Magnetic moments of NaMnVF6 (P42nm)

The starting structure is that of LiMnVF6 (P42nm), with Li replaced by Na.

Method
VASP relaxed the atoms and the lattice in PBE+U, with PBE PAW potentials (F, Na_pv, V_pv, Mn_pv), a 520 eV cutoff, Gaussian smearing of 0.05 eV, U = 3.25 eV on V d, U = 3.9 eV on Mn d and 5×5×2 k-points along the computed cell's own vectors. r2SCAN was run once at that geometry, with no U, from the same starting spins. The spins are collinear and spin–orbit coupling is left out, so no moment has an orbital part. An atom's moment is the part within a sphere round it, so the atoms' moments needn't add up to the cell's. In a test, such moments on V to Ni lay typically 0.2 to 0.4 μB from measured ordered moments. In a test, a search of spin orders like the one below ended with antiparallel spins for three in four known antiferromagnets, and with parallel ones for seven in eight ferromagnets.

Computing times, on virtual CPUs of a shared Intel Xeon server
Method | k-points | Work | Runs | Total CPU time
PBE+U (VASP) | 5×5×2 | 1 cell of 18 atoms, relaxed | 4 | 62 min
r2SCAN (VASP) | 5×5×2 | 1 cell of 18 atoms, fixed geometry | 1 | 49 min
A total includes any relaxation, mostly from another method's geometry, and further runs for band edges, spin states, other properties or references, whose cells and meshes can differ.

The PBE+U formation energy is against the pure elements, each relaxed by the same method but with no U on V or Mn. It includes the fitted corrections of Wang et al. (2021) that the Materials Project uses: −0.462 eV for each F, −1.700 eV for each V and −1.668 eV for each Mn. In a test on known compounds, such values lay typically 0.05 eV per atom from measured enthalpies, and over 0.18 in one case of ten. It doesn't show whether the crystal is stable against other compounds.

Results
Net spin moment of the 18-atom cell: PBE+U gives 14.00 μB, r2SCAN gives 14.00 μB
Formation energy: PBE+U gives −3.127 eV/atom
Volume: PBE+U gives 13.53 Å³ per atom

In PBE+U the state given has parallel spins, and a gap at the computed k-points. Its spins started with sizes of 3 μB on V and 5 μB on Mn. The crystal was first relaxed from a start with parallel spins, and two other patterns of signs were then tried at that geometry. The first state is the one given. The nearest other had antiparallel spins that cancel, and lay 1 meV per atom of Mn or V above it. So small a difference leaves the true order open. The relaxation kept the symmetry of the atoms and their starting spins. Any distortions of under 0.02 Å were then averaged out.

Structure
The crystal is tetragonal, P42nm (No. 102), with a = 4.964 Å, c = 9.884 Å. These and the sites are of the conventional cell, and the computed one has 18 atoms.

Element | Site | Position | Spin moment in PBE+U (μB) | Spin moment in r2SCAN (μB)
F | 4c | 0.3029, 0.3029, 0.0196 | 0.02 | 0.03
F | 4c | 0.3196, 0.3196, 0.3217 | 0.02 | 0.03
F | 4c | 0.2187, 0.7813, 0.1573 | 0.01 | 0.02
Na | 2a | 0, 0, 0.3328 | 0.00 | 0.00
V | 2a | 0, 0, 0.6655 | 1.92 | 1.89
Mn | 2a | 0, 0, 0.0007 | 4.68 | 4.63